BaRhSi (P213)

This crystal was built from BaPdSi (P213) by replacing Pd by Rh.

Structure relaxed by r2SCAN in the program VASP. Relaxed separately: PBEsol (VASP) and the machine-learned potential PET-OMat-S.

Computing times, on virtual CPUs of a shared Intel Xeon server
Method | k-points | One run
r2SCAN (VASP) | 5×5×5 | not given
r2SCAN (GPAW) | 5×5×5 | 3.4 min on 4 CPUs
PBEsol (VASP) | 5×5×5 | not given
OFR2 (VASP) | 5×5×5 | not given
PET-OMat-S | n/a | under 1 s on 1 CPU
One run is the wall time to compute the 12-atom cell from scratch, at fixed geometry with those k-points, plus any analysis of its bands, orbitals and charges, which differs between methods.

The density of states is a broadened average over interpolated bands, and can be 20% or more from the value at the Fermi level itself.

The crystal is cubic (P213). Its primitive cell in extended XYZ format, in Å:
12
Lattice="6.6409 0 0 0 6.6409 0 0 0 6.6409" pbc="T T T"
Si 2.649 2.649 2.649
Si 0.672 3.992 5.969
Si 5.969 0.672 3.992
Si 3.992 5.969 0.672
Rh 5.613 5.613 5.613
Rh 4.348 1.027 2.293
Rh 2.293 4.348 1.027
Rh 1.027 2.293 4.348
Ba 0.688 0.688 0.688
Ba 2.633 5.953 4.008
Ba 4.008 2.633 5.953
Ba 5.953 4.008 2.633

At 0 K, PET-OMat-S finds no imaginary vibration at the zone centre.

Property | r2SCAN | PBEsol | PET-OMat-S
Formation energy (eV/atom) | −0.746 | −0.676 | −0.638
Volume per atom (Å³) | 24.41 | 23.63 | 24.81
Bulk modulus (GPa) | n/a | n/a | 70
Density of states within 0.4 eV of E_F (states/eV per atom) | 0.66 | 0.71 | n/a

It has no band gap in r2SCAN.